Monoclinic Pd2Ni3Ir3Si8 from first principles

Pd2Ni3Ir3Si8 was built from PdNi3Si4 (Pm; itself made from NiSi by substitution) by replacing 50% of the Ni by Ir in an ordered pattern.

Method
The geometry is from PBEsol (420 eV cutoff) under symmetry constraints. Values from the machine-learned potential MACE-MPA-0 and r2SCAN follow a separate relaxation.

Computing times, on virtual CPUs of a shared Intel Xeon (Granite Rapids) server
Method | k-points | One run
PBEsol | 6×6×6 | 3.4 min on 2 CPUs
r2SCAN | 6×6×6 | 2.1 min on 4 CPUs
MACE-MPA-0 | n/a | under 1 s on 1 CPU
One run is the wall time to compute the 16-atom cell from scratch, at fixed geometry with those k-points, plus any analysis of its bands, orbitals and charges, which differs between methods.

The density of states is a broadened average over interpolated bands, and can be 20% or more from the value at the Fermi level itself. The properties listed below are for a state with no moment on Ni.

Structure
data_Pd2Ni3Ir3Si8
_symmetry_space_group_name_H-M 'Cm'
_symmetry_Int_Tables_number 8
_cell_length_a 10.764
_cell_length_b 6.65
_cell_length_c 8.033
_cell_angle_alpha 90
_cell_angle_beta 131.79
_cell_angle_gamma 90
loop_
_atom_site_label
_atom_site_fract_x
_atom_site_fract_y
_atom_site_fract_z
Si1 0.6408 0 0.5927
Si2 0.1188 0 0.574
Si3 0.3813 0.2505 0.4319
Si4 0.044 0 0.9088
Si5 0.5709 0 0.9372
Si6 0.4362 0.2461 0.0656
Ir1 0.3468 0.2282 0.6969
Ni1 0.1496 0.2526 0.8051
Ir2 0.3425 0 0.1866
Ni2 0.8509 0 0.1943
Pd1 0.6621 0 0.3138
Pd2 0.142 0 0.2937

Properties
Property | Method and value
Formation energy (eV/atom) | PBEsol gives −0.665, MACE-MPA-0 gives −0.594, r2SCAN gives −0.597
Volume per atom (Å³) | PBEsol gives 13.40, MACE-MPA-0 gives 13.73, r2SCAN gives 13.55
Bulk modulus (GPa) | MACE-MPA-0 gives 171
Density of states within 0.4 eV of E_F (states/eV per atom) | PBEsol gives 0.26, r2SCAN gives 0.26

It has no band gap in PBEsol.

Stability
At 0 K, MACE-MPA-0 finds no imaginary vibration at the zone centre. Its PBEsol energy of mixing from PdNi3Si4 and PdIr3Si4 in the Pm structure is −7 meV/atom.